Relaxed structures: TaMoSe3Te

In TaMoSe3Te, one Te atom in 4 was replaced by Sb, I or Bi. All runs used one cell of 24 atoms, in which the atoms and the lattice relaxed.

Sb substituting for Te in TaMoSe3Te (P3m1), 1 in 4, relaxed in PBE+D3(BJ) (GPAW):
{"group": "P3m1", "cell": {"a": 6.689, "c": 13.149}, "sites": [["Mo", "1a", 0, 0, 0.2558], ["Mo", "3d", 0.5003, 0.0006, 0.256], ["Sb", "1a", 0, 0, 0.908], ["Se", "1a", 0, 0, 0.5975], ["Se", "1c", "2/3", "1/3", 0.1297], ["Se", "1c", "2/3", "1/3", 0.3816], ["Se", "3d", 0.0042, 0.5021, 0.6086], ["Se", "3d", 0.1668, 0.3336, 0.3812], ["Se", "3d", 0.167, 0.334, 0.1305], ["Ta", "1c", "2/3", "1/3", 0.7365], ["Ta", "3d", 0.1579, 0.3159, 0.7331], ["Te", "3d", 0.5009, 0.0017, 0.8875]]}

I substituting for Te in TaMoSe3Te (P3m1), 1 in 4, relaxed in PBE+D3(BJ) (GPAW):
{"group": "P3m1", "cell": {"a": 6.804, "c": 12.954}, "sites": [["I", "1a", 0, 0, 0.8824], ["Mo", "1a", 0, 0, 0.2554], ["Mo", "3d", 0, 0.5, 0.2552], ["Se", "1a", 0, 0, 0.6168], ["Se", "1c", "2/3", "1/3", 0.1293], ["Se", "1c", "2/3", "1/3", 0.381], ["Se", "3d", 0.1666, 0.3332, 0.3812], ["Se", "3d", 0.1666, 0.3332, 0.1293], ["Se", "3d", 0.5019, 0.0039, 0.6065], ["Ta", "1c", "2/3", "1/3", 0.738], ["Ta", "3d", 0.1769, 0.3537, 0.7364], ["Te", "3d", 0.0003, 0.5001, 0.8903]]}

Bi substituting for Te in TaMoSe3Te (P3m1), 1 in 4, relaxed in PBE+D3(BJ) (GPAW):
{"group": "P3m1", "cell": {"a": 6.697, "c": 13.211}, "sites": [["Bi", "1a", 0, 0, 0.9145], ["Mo", "1a", 0, 0, 0.2569], ["Mo", "3d", 0.5005, 0.001, 0.2571], ["Se", "1a", 0, 0, 0.5965], ["Se", "1c", "2/3", "1/3", 0.1313], ["Se", "1c", "2/3", "1/3", 0.3823], ["Se", "3d", 0.0042, 0.5021, 0.6075], ["Se", "3d", 0.1668, 0.3336, 0.3817], ["Se", "3d", 0.1673, 0.3346, 0.1325], ["Ta", "1c", "2/3", "1/3", 0.7347], ["Ta", "3d", 0.1583, 0.3167, 0.7311], ["Te", "3d", 0.5012, 0.0023, 0.8848]]}
